Relaxed structures: In2PAs

In In2PAs, every In atom was replaced by Al or Ga. Each began in the structure of In2PAs, and the atoms and the lattice relaxed within its symmetry.

Ga2PAs (P3m1), held on the lattice of In2PAs, relaxed in PBEsol (VASP):
{"group": "P3m1", "cell": {"a": 4.221, "c": 6.938}, "sites": [["As", "1b", "1/3", "2/3", 0.8766], ["Ga", "1a", 0, 0, 0.0077], ["Ga", "1b", "1/3", "2/3", 0.4928], ["P", "1a", 0, 0, 0.3739]]}
